Relaxed structures: Mg2Cu3SbO6

Biaxial strain was applied to Mg2Cu3SbO6 in the (10-10) plane. Positive strain is tensile. Indices refer to the conventional cell of the ordered crystal (R-3c). The atoms and the rest of the lattice relaxed, so that the only stress is the imposed one.

Mg2Cu3SbO6 (R-3c), relaxed in PBEsol (Quantum ESPRESSO):
{"group": "R-3c", "cell": {"a": 5.365, "c": 34.313}, "sites": [["Cu", "18e", 0, 0.3498, 0.25], ["Mg", "12c", 0, 0, 0.1672], ["O", "36f", 0.0017, 0.3229, 0.53], ["Sb", "6b", 0, 0, 0]]}

Mg2Cu3SbO6 (R-3c), -0.8% biaxial strain in the (10-10) plane, relaxed in r2SCAN (VASP):
{"group": "C2/c", "cell": {"a": 9.307, "b": 5.298, "c": 11.808, "beta": 105.22}, "sites": [["Cu", "4e", 0, 0.096, 0.25], ["Cu", "8f", 0.1733, 0.4227, 0.7499], ["Mg", "8f", 0.0826, 0.25, 0.999], ["O", "8f", 0.06, 0.0902, 0.4109], ["O", "8f", 0.1197, 0.411, 0.589], ["O", "8f", 0.2207, 0.4276, 0.9108], ["Sb", "4d", 0.25, 0.25, 0.5]]}

Mg2Cu3SbO6 (R-3c), -0.8% biaxial strain in the (10-10) plane, relaxed in PBEsol (Quantum ESPRESSO):
{"group": "C2/c", "cell": {"a": 9.353, "b": 5.322, "c": 11.769, "beta": 105.4}, "sites": [["Cu", "4e", 0, 0.4018, 0.25], ["Cu", "8f", 0.1744, 0.0763, 0.7499], ["Mg", "8f", 0.0824, 0.25, 0.9987], ["O", "8f", 0.0588, 0.4101, 0.4103], ["O", "8f", 0.1193, 0.0879, 0.5896], ["O", "8f", 0.2206, 0.0741, 0.9102], ["Sb", "4d", 0.25, 0.25, 0.5]]}

Mg2Cu3SbO6 (R-3c), -1.6% biaxial strain in the (10-10) plane, relaxed in r2SCAN (VASP):
{"group": "C2/c", "cell": {"a": 9.367, "b": 5.255, "c": 11.729, "beta": 105.51}, "sites": [["Cu", "4e", 0, 0.4052, 0.25], ["Cu", "8f", 0.1729, 0.0783, 0.7498], ["Mg", "8f", 0.0821, 0.25, 0.9991], ["O", "8f", 0.0601, 0.4101, 0.4112], ["O", "8f", 0.1198, 0.0892, 0.5887], ["O", "8f", 0.2204, 0.0744, 0.911], ["Sb", "4d", 0.25, 0.25, 0.5]]}

Mg2Cu3SbO6 (R-3c), -1.6% biaxial strain in the (10-10) plane, relaxed in PBEsol (Quantum ESPRESSO):
{"group": "C2/c", "cell": {"a": 9.417, "b": 5.279, "c": 11.689, "beta": 105.67}, "sites": [["Cu", "4e", 0, 0.0957, 0.25], ["Cu", "8f", 0.1736, 0.422, 0.7499], ["Mg", "8f", 0.0821, 0.25, 0.999], ["O", "8f", 0.0591, 0.0895, 0.4107], ["O", "8f", 0.1192, 0.4116, 0.5892], ["O", "8f", 0.2203, 0.4238, 0.9105], ["Sb", "4d", 0.25, 0.25, 0.5]]}

Mg2Cu3SbO6 (R-3c), -2.4% biaxial strain in the (10-10) plane, relaxed in r2SCAN (VASP):
{"group": "C2/c", "cell": {"a": 9.432, "b": 5.212, "c": 11.65, "beta": 105.79}, "sites": [["Cu", "4e", 0, 0.4075, 0.25], ["Cu", "8f", 0.1725, 0.0801, 0.7498], ["Mg", "8f", 0.0817, 0.2499, 0.9994], ["O", "8f", 0.0603, 0.4102, 0.4115], ["O", "8f", 0.1198, 0.0896, 0.5883], ["O", "8f", 0.2202, 0.0765, 0.9113], ["Sb", "4d", 0.25, 0.25, 0.5]]}

Mg2Cu3SbO6 (R-3c), -2.4% biaxial strain in the (10-10) plane, relaxed in PBEsol (Quantum ESPRESSO):
{"group": "C2/c", "cell": {"a": 9.487, "b": 5.236, "c": 11.609, "beta": 105.92}, "sites": [["Cu", "4e", 0, 0.406, 0.25], ["Cu", "8f", 0.1732, 0.0794, 0.7498], ["Mg", "8f", 0.0816, 0.25, 0.9992], ["O", "8f", 0.0594, 0.4106, 0.4111], ["O", "8f", 0.1192, 0.0889, 0.5887], ["O", "8f", 0.2203, 0.0784, 0.9108], ["Sb", "4d", 0.25, 0.25, 0.5]]}

Mg2Cu3SbO6 (R-3c), -2.4% biaxial strain in the (10-10) plane, other dimensions held, relaxed in r2SCAN (VASP):
{"group": "C2/c", "cell": {"a": 9.25, "b": 5.212, "c": 11.626, "beta": 105.38}, "sites": [["Cu", "4e", 0, 0.4092, 0.25], ["Cu", "8f", 0.1708, 0.0805, 0.7499], ["Mg", "8f", 0.0824, 0.25, 0.9997], ["O", "8f", 0.0594, 0.4113, 0.4111], ["O", "8f", 0.1184, 0.0891, 0.5888], ["O", "8f", 0.2202, 0.076, 0.9111], ["Sb", "4d", 0.25, 0.25, 0.5]]}

Mg2Cu3SbO6 (R-3c), -2.4% biaxial strain in the (10-10) plane, other dimensions held, relaxed in PBEsol (Quantum ESPRESSO):
{"group": "C2/c", "cell": {"a": 9.293, "b": 5.236, "c": 11.585, "beta": 105.51}, "sites": [["Cu", "4e", 0, 0.407, 0.25], ["Cu", "8f", 0.1722, 0.0794, 0.7499], ["Mg", "8f", 0.0823, 0.25, 0.9994], ["O", "8f", 0.0583, 0.4116, 0.4107], ["O", "8f", 0.1179, 0.0881, 0.5892], ["O", "8f", 0.2203, 0.0776, 0.9106], ["Sb", "4d", 0.25, 0.25, 0.5]]}
